Hexagonal LaIrCu from first principles

This crystal was modelled from LaIrNi (P-6m2) by replacing Ni by Cu.

Method
Our DFT code relaxed the cell in r2SCAN, with our DFT code's soft PAW datasets, plane waves to 500 eV, Gaussian smearing of 0.1 eV. A copy was also relaxed with PBEsol (our DFT code).

Computing times, on virtual CPUs of a shared AMD EPYC server
Method | k-points | One run
r2SCAN (our DFT code) | 10×10×9 | 22 s on 1 CPU
PBEsol (our DFT code) | 10×10×9 | 20 s on 1 CPU
rSCAN (Quantum ESPRESSO) | 10×10×9 | not given
HSE06 (our DFT code) | 8×8×7 | 47 s on 2 CPUs
One run is the wall time to compute the 3-atom cell from scratch, at fixed geometry with those k-points, plus any analysis of its bands, orbitals and charges, which differs between methods.

The plasma energy is the unscreened one, from the bands' slopes on the Fermi surface, which was sampled on a fine grid of its own, and not on the k-mesh. It is not the plasmon's energy, which is shifted by transitions between bands. Among metals that have been measured, Drude fits to optical data mostly come within 10% of such values for simple and noble metals. They are up to about 40% lower for transition metals and their compounds, and lower still for strongly correlated ones. The mean over directions is a root mean square. Spin-orbit coupling can matter with Ir: in tests on metals with 5d elements, it lowered the plasma energy by 5% typically and 17% at most. The resistivity is only the part that phonons cause in a perfect, ordered crystal, by the Boltzmann equation with harmonic phonons and no thermal expansion. In tests, half of 74 compounds measured 1.1 to 2 times r2SCAN's value, or 1.2 to 2.1 times PBEsol's, in part from their defects. A quarter measured more, carbides often several times as much, and a few about a third less than was computed. Spin-orbit coupling is left out, and can matter with Ir: in tests with Ta, W, Re, Ir and Pt, leaving it out put the resistivity 4 to 36% low. The mean over directions is the inverse of the mean conductivity, and is near a polycrystal's value.

Properties
Formation energy (eV/atom): r2SCAN gives −0.432, PBEsol gives −0.309
Volume per atom (Å³): r2SCAN gives 21.09, PBEsol gives 20.38
Resistivity from phonons at 300 K (mean over directions), in μΩ cm: r2SCAN gives 35.9, PBEsol gives 39.8
Drude plasma energy (mean over directions), in eV: r2SCAN gives 3.57, PBEsol gives 3.45

It has no band gap in r2SCAN. It has none in HSE06 either. GAM in the program VASP disagrees on the formation energy, giving −0.077 eV/atom. BLYP in the program VASP disagrees on the formation energy, giving −0.629 eV/atom.

Stability
At 0 K, r2SCAN finds no imaginary vibration in a supercell of 144 atoms.

Structure
data_LaIrCu
_symmetry_space_group_name_H-M 'P-6m2'
_symmetry_Int_Tables_number 187
_cell_length_a 4.263
_cell_length_b 4.263
_cell_length_c 4.019
_cell_angle_alpha 90
_cell_angle_beta 90
_cell_angle_gamma 120
loop_
_atom_site_label
_atom_site_fract_x
_atom_site_fract_y
_atom_site_fract_z
Cu1 0.3333 0.6667 0.5
La1 0 0 0
Ir1 0.6667 0.3333 0.5